Relaxed structures from a DFT study of 2H-WS2 (P63/mmc) with Br on 2.08% of the S sites (7.7×10²⁰ cm⁻³); bulk layered crystal, periodic array of neutral dopants, at the undoped r2SCAN+rVV10 lattice

They can include metastable forms, forms that only their symmetry keeps from distorting, and reference structures, such as a clean host or a free molecule. Many lattices were held, and may come from another functional.

A doped cell (1 Br, 47 S and 24 W atoms), relaxed in r2SCAN+rVV10 on the undoped crystal's lattice:
72
Lattice="0 -10.9829 0 -9.5115 -5.4914 0 0 0 -12.4942" pbc="T T T"
S -6.34 -12.814 -10.946
S -7.926 -10.068 -10.949
S -4.755 -10.068 -10.946
S -1.585 -10.067 -10.946
S -6.34 -7.321 -10.947
S -3.171 -7.323 -10.946
S 0 -7.323 -10.947
S -7.926 -4.575 -10.946
S -4.757 -4.576 -10.946
S -1.586 -4.576 -10.949
S -3.171 -1.83 -10.947
S 0 -1.83 -10.949
W -7.927 -11.9 -9.381
W -4.756 -11.898 -9.378
W -1.587 -11.898 -9.381
W -6.34 -9.151 -9.381
W -3.17 -9.152 -9.378
W 0 -9.152 -9.378
W -7.925 -6.406 -9.381
W -4.756 -6.407 -9.378
W -1.585 -6.408 -9.381
W -6.341 -3.661 -9.378
W -3.171 -3.66 -9.381
W 0 -3.661 -9.383
S -6.342 -12.814 -7.812
S -7.923 -10.07 -7.819
S -4.756 -10.067 -7.812
S -1.586 -10.068 -7.812
S -6.342 -7.322 -7.812
S -3.17 -7.322 -7.812
S 0 -7.321 -7.812
S -7.926 -4.577 -7.812
S -4.756 -4.576 -7.812
S -1.589 -4.578 -7.819
S -3.17 -1.831 -7.812
S 0 -1.826 -7.819
Br 0 -3.661 -4.953
S -7.91 -11.917 -4.687
S -4.744 -11.905 -4.673
S -1.594 -11.874 -4.687
S -6.316 -9.157 -4.687
S -3.17 -9.152 -4.677
S 0 -9.139 -4.673
S -7.918 -6.383 -4.687
S -4.767 -6.413 -4.673
S -1.602 -6.426 -4.687
S -6.341 -3.661 -4.677
S -3.196 -3.666 -4.687
W -7.926 -15.555 -3.109
W -6.338 -12.816 -3.109
W -7.882 -10.093 -3.119
W -4.752 -10.069 -3.109
W -1.586 -10.064 -3.109
W -6.358 -7.332 -3.112
W -3.173 -7.324 -3.109
W 0 -7.302 -3.112
W -4.759 -4.577 -3.109
W -1.629 -4.602 -3.119
W -3.153 -1.841 -3.112
W 0 -1.78 -3.119
S 0 -3.661 -1.617
S -7.917 -11.892 -1.538
S -4.744 -11.905 -1.544
S -6.342 -9.164 -1.538
S -3.17 -9.152 -1.537
S 0 -9.139 -1.544
S -7.937 -6.402 -1.538
S -4.768 -6.414 -1.544
S -1.594 -6.4 -1.538
S -6.341 -3.661 -1.537
S -3.169 -3.672 -1.538
S -1.575 -0.911 -1.538
